Relaxed structures: CdZn7S6Se2

One point defect at a time was put into CdZn7S6Se2: Zn-on-S antisite (site 1 of 6); Zn vacancy (site 4 of 7); S-on-Se antisite (site 2 of 2). The perfect cell has 48 atoms. Its lattice was held, and the atoms relaxed.

CdZn7S6Se2 (P3m1), relaxed in r2SCAN+rVV10:
{"group": "P3m1", "cell": {"a": 3.875, "c": 25.546}, "sites": [["Cd", "1a", 0, 0, 0.7465], ["S", "1a", 0, 0, 0.1576], ["S", "1a", 0, 0, 0.4077], ["S", "1a", 0, 0, 0.6478], ["S", "1a", 0, 0, 0.9076], ["S", "1b", "1/3", "2/3", 0.7882], ["S", "1c", "2/3", "1/3", 0.5275], ["Se", "1b", "1/3", "2/3", 0.2833], ["Se", "1c", "2/3", "1/3", 0.0333], ["Zn", "1a", 0, 0, 0.2483], ["Zn", "1a", 0, 0, 0.4987], ["Zn", "1a", 0, 0, 0.9982], ["Zn", "1b", "1/3", "2/3", 0.3789], ["Zn", "1b", "1/3", "2/3", 0.879], ["Zn", "1c", "2/3", "1/3", 0.1289], ["Zn", "1c", "2/3", "1/3", 0.6187]]}

A neutral Zn-on-S antisite (site 1 of 6) in CdZn7S6Se2 (P3m1), 48-atom cell, relaxed in r2SCAN:
{"group": "P31m", "cell": {"a": 6.743, "c": 25.638}, "sites": [["Cd", "3c", 0, 0.3358, 0.2527], ["S", "2b", "1/3", "2/3", 0.4729], ["S", "3c", 0, 0.3334, 0.8427], ["S", "3c", 0, 0.3334, 0.593], ["S", "3c", 0, 0.3335, 0.0923], ["S", "3c", 0, 0.3353, 0.352], ["S", "3c", 0, 0.6684, 0.2116], ["Se", "1a", 0, 0, 0.9669], ["Se", "2b", "1/3", "2/3", 0.9669], ["Se", "3c", 0, 0.6668, 0.7173], ["Zn", "1a", 0, 0, 0.3729], ["Zn", "1a", 0, 0, 0.4756], ["Zn", "1a", 0, 0, 0.8711], ["Zn", "2b", "1/3", "2/3", 0.383], ["Zn", "2b", "1/3", "2/3", 0.8711], ["Zn", "3c", 0, 0.3334, 0.0015], ["Zn", "3c", 0, 0.3334, 0.7519], ["Zn", "3c", 0, 0.3465, 0.5013], ["Zn", "3c", 0, 0.6668, 0.1206], ["Zn", "3c", 0, 0.667, 0.6215]]}

A neutral Zn-on-S antisite (site 1 of 6) in CdZn7S6Se2 (P3m1), 48-atom cell, relaxed in PBEsol:
{"group": "P31m", "cell": {"a": 6.699, "c": 25.469}, "sites": [["Cd", "3c", 0, 0.3359, 0.2529], ["S", "2b", "1/3", "2/3", 0.4727], ["S", "3c", 0, 0.3331, 0.5928], ["S", "3c", 0, 0.3334, 0.8428], ["S", "3c", 0, 0.3335, 0.0927], ["S", "3c", 0, 0.3359, 0.3519], ["S", "3c", 0, 0.6685, 0.212], ["Se", "1a", 0, 0, 0.967], ["Se", "2b", "1/3", "2/3", 0.967], ["Se", "3c", 0, 0.6668, 0.7171], ["Zn", "1a", 0, 0, 0.3722], ["Zn", "1a", 0, 0, 0.4745], ["Zn", "1a", 0, 0, 0.8711], ["Zn", "2b", "1/3", "2/3", 0.3826], ["Zn", "2b", "1/3", "2/3", 0.8711], ["Zn", "3c", 0, 0.3334, 0.0019], ["Zn", "3c", 0, 0.3335, 0.7521], ["Zn", "3c", 0, 0.3471, 0.5012], ["Zn", "3c", 0, 0.6668, 0.6212], ["Zn", "3c", 0, 0.6668, 0.1209]]}

A neutral Zn-on-S antisite (site 1 of 6) in CdZn7S6Se2 (P3m1), 48-atom cell, relaxed in r2SCAN+rVV10:
{"group": "P31m", "cell": {"a": 6.713, "c": 25.546}, "sites": [["Cd", "3c", 0, 0.3358, 0.253], ["S", "2b", "1/3", "2/3", 0.4729], ["S", "3c", 0, 0.3332, 0.5928], ["S", "3c", 0, 0.3334, 0.8427], ["S", "3c", 0, 0.3335, 0.0923], ["S", "3c", 0, 0.3354, 0.3521], ["S", "3c", 0, 0.6684, 0.2116], ["Se", "1a", 0, 0, 0.9668], ["Se", "2b", "1/3", "2/3", 0.9668], ["Se", "3c", 0, 0.6668, 0.7171], ["Zn", "1a", 0, 0, 0.3736], ["Zn", "1a", 0, 0, 0.4755], ["Zn", "1a", 0, 0, 0.871], ["Zn", "2b", "1/3", "2/3", 0.3829], ["Zn", "2b", "1/3", "2/3", 0.8711], ["Zn", "3c", 0, 0.3334, 0.0016], ["Zn", "3c", 0, 0.3334, 0.7519], ["Zn", "3c", 0, 0.3463, 0.5013], ["Zn", "3c", 0, 0.6668, 0.6214], ["Zn", "3c", 0, 0.6668, 0.1206]]}

A neutral Zn vacancy (site 4 of 7) in CdZn7S6Se2 (P3m1), 48-atom cell, spin-polarized, relaxed in r2SCAN:
{"group": "P31m", "cell": {"a": 6.743, "c": 25.638}, "sites": [["Cd", "3c", 0, 0.3332, 0.2531], ["S", "1a", 0, 0, 0.4726], ["S", "2b", "1/3", "2/3", 0.4725], ["S", "3c", 0, 0.3329, 0.0918], ["S", "3c", 0, 0.3333, 0.3519], ["S", "3c", 0, 0.3335, 0.5926], ["S", "3c", 0, 0.339, 0.8436], ["S", "3c", 0, 0.6665, 0.2115], ["Se", "1a", 0, 0, 0.9596], ["Se", "2b", "1/3", "2/3", 0.9667], ["Se", "3c", 0, 0.6684, 0.7174], ["Zn", "1a", 0, 0, 0.3813], ["Zn", "2b", "1/3", "2/3", 0.3813], ["Zn", "2b", "1/3", "2/3", 0.8688], ["Zn", "3c", 0, 0.3208, 0.0008], ["Zn", "3c", 0, 0.3334, 0.5015], ["Zn", "3c", 0, 0.3342, 0.7557], ["Zn", "3c", 0, 0.6667, 0.1205], ["Zn", "3c", 0, 0.6669, 0.6217]]}

A neutral Zn vacancy (site 4 of 7) in CdZn7S6Se2 (P3m1), 48-atom cell, spin-polarized, relaxed in PBEsol:
{"group": "P31m", "cell": {"a": 6.699, "c": 25.469}, "sites": [["Cd", "3c", 0, 0.3331, 0.2531], ["S", "1a", 0, 0, 0.4725], ["S", "2b", "1/3", "2/3", 0.4724], ["S", "3c", 0, 0.3326, 0.0918], ["S", "3c", 0, 0.3333, 0.3516], ["S", "3c", 0, 0.3335, 0.5927], ["S", "3c", 0, 0.3343, 0.8445], ["S", "3c", 0, 0.6664, 0.2116], ["Se", "1a", 0, 0, 0.9576], ["Se", "2b", "1/3", "2/3", 0.9666], ["Se", "3c", 0, 0.6683, 0.7177], ["Zn", "1a", 0, 0, 0.381], ["Zn", "2b", "1/3", "2/3", 0.381], ["Zn", "2b", "1/3", "2/3", 0.8684], ["Zn", "3c", 0, 0.3191, 0.0006], ["Zn", "3c", 0, 0.3334, 0.5014], ["Zn", "3c", 0, 0.3344, 0.7564], ["Zn", "3c", 0, 0.6665, 0.1204], ["Zn", "3c", 0, 0.6668, 0.6218]]}

A neutral Zn vacancy (site 4 of 7) in CdZn7S6Se2 (P3m1), 48-atom cell, spin-polarized, relaxed in r2SCAN+rVV10:
{"group": "P31m", "cell": {"a": 6.713, "c": 25.546}, "sites": [["Cd", "3c", 0, 0.3331, 0.2531], ["S", "1a", 0, 0, 0.4727], ["S", "2b", "1/3", "2/3", 0.4726], ["S", "3c", 0, 0.3326, 0.0915], ["S", "3c", 0, 0.3333, 0.3519], ["S", "3c", 0, 0.3335, 0.5928], ["S", "3c", 0, 0.3349, 0.8442], ["S", "3c", 0, 0.6664, 0.2112], ["Se", "1a", 0, 0, 0.9582], ["Se", "2b", "1/3", "2/3", 0.9666], ["Se", "3c", 0, 0.6679, 0.7176], ["Zn", "1a", 0, 0, 0.3814], ["Zn", "2b", "1/3", "2/3", 0.3813], ["Zn", "2b", "1/3", "2/3", 0.8687], ["Zn", "3c", 0, 0.3197, 0.0004], ["Zn", "3c", 0, 0.3334, 0.5017], ["Zn", "3c", 0, 0.3337, 0.7561], ["Zn", "3c", 0, 0.6665, 0.1202], ["Zn", "3c", 0, 0.6667, 0.6219]]}

A neutral S-on-Se antisite (site 2 of 2) in CdZn7S6Se2 (P3m1), 48-atom cell, relaxed in r2SCAN:
{"group": "P31m", "cell": {"a": 6.743, "c": 25.638}, "sites": [["Cd", "3c", 0, 0.6667, 0.2535], ["S", "1a", 0, 0, 0.2119], ["S", "1a", 0, 0, 0.7169], ["S", "2b", "1/3", "2/3", 0.2119], ["S", "3c", 0, 0.334, 0.4733], ["S", "3c", 0, 0.6667, 0.092], ["S", "3c", 0, 0.6668, 0.3525], ["S", "3c", 0, 0.6682, 0.841], ["S", "3c", 0, 0.6685, 0.5936], ["Se", "2b", "1/3", "2/3", 0.7172], ["Se", "3c", 0, 0.3336, 0.966], ["Zn", "1a", 0, 0, 0.1209], ["Zn", "1a", 0, 0, 0.6247], ["Zn", "2b", "1/3", "2/3", 0.1209], ["Zn", "2b", "1/3", "2/3", 0.6217], ["Zn", "3c", 0, 0.3335, 0.382], ["Zn", "3c", 0, 0.334, 0.87], ["Zn", "3c", 0, 0.6668, 0.0011], ["Zn", "3c", 0, 0.6679, 0.5024], ["Zn", "3c", 0, 0.6779, 0.75]]}

A neutral S-on-Se antisite (site 2 of 2) in CdZn7S6Se2 (P3m1), 48-atom cell, relaxed in PBEsol:
{"group": "P31m", "cell": {"a": 6.699, "c": 25.469}, "sites": [["Cd", "3c", 0, 0.6667, 0.2537], ["S", "1a", 0, 0, 0.2123], ["S", "1a", 0, 0, 0.7167], ["S", "2b", "1/3", "2/3", 0.2123], ["S", "3c", 0, 0.3341, 0.4732], ["S", "3c", 0, 0.6667, 0.0923], ["S", "3c", 0, 0.6668, 0.3523], ["S", "3c", 0, 0.6682, 0.8411], ["S", "3c", 0, 0.6685, 0.5934], ["Se", "2b", "1/3", "2/3", 0.717], ["Se", "3c", 0, 0.3336, 0.966], ["Zn", "1a", 0, 0, 0.1212], ["Zn", "1a", 0, 0, 0.6244], ["Zn", "2b", "1/3", "2/3", 0.1212], ["Zn", "2b", "1/3", "2/3", 0.6214], ["Zn", "3c", 0, 0.3335, 0.3817], ["Zn", "3c", 0, 0.334, 0.87], ["Zn", "3c", 0, 0.6668, 0.0014], ["Zn", "3c", 0, 0.6679, 0.5021], ["Zn", "3c", 0, 0.6782, 0.75]]}

A neutral S-on-Se antisite (site 2 of 2) in CdZn7S6Se2 (P3m1), 48-atom cell, relaxed in r2SCAN+rVV10:
{"group": "P31m", "cell": {"a": 6.713, "c": 25.546}, "sites": [["Cd", "3c", 0, 0.6666, 0.2537], ["S", "1a", 0, 0, 0.2118], ["S", "1a", 0, 0, 0.7168], ["S", "2b", "1/3", "2/3", 0.2118], ["S", "3c", 0, 0.3341, 0.4734], ["S", "3c", 0, 0.6667, 0.0919], ["S", "3c", 0, 0.6668, 0.3526], ["S", "3c", 0, 0.6682, 0.841], ["S", "3c", 0, 0.6685, 0.5936], ["Se", "2b", "1/3", "2/3", 0.7171], ["Se", "3c", 0, 0.3336, 0.9658], ["Zn", "1a", 0, 0, 0.1209], ["Zn", "1a", 0, 0, 0.6247], ["Zn", "2b", "1/3", "2/3", 0.1208], ["Zn", "2b", "1/3", "2/3", 0.6216], ["Zn", "3c", 0, 0.3335, 0.382], ["Zn", "3c", 0, 0.334, 0.87], ["Zn", "3c", 0, 0.6668, 0.0011], ["Zn", "3c", 0, 0.6679, 0.5024], ["Zn", "3c", 0, 0.678, 0.7501]]}
